Relaxed structures: GaAs

One point defect at a time was put into GaAs: Ga vacancy; As vacancy; Ga-on-As antisite. The perfect cell has 32 atoms. Its lattice was held, and the atoms relaxed.

A neutral As vacancy in GaAs (F-43m), 32-atom cell, spin-polarized, relaxed in PBEsol (GPAW):
{"group": "I-43m", "cell": {"a": 11.379}, "sites": [["As", "6b", 0, 0, 0.5], ["As", "24g", 0.0006, 0.2464, 0.7536], ["Ga", "8c", 0.1114, 0.1114, 0.8886], ["Ga", "24g", 0.1262, 0.3735, 0.6265]]}
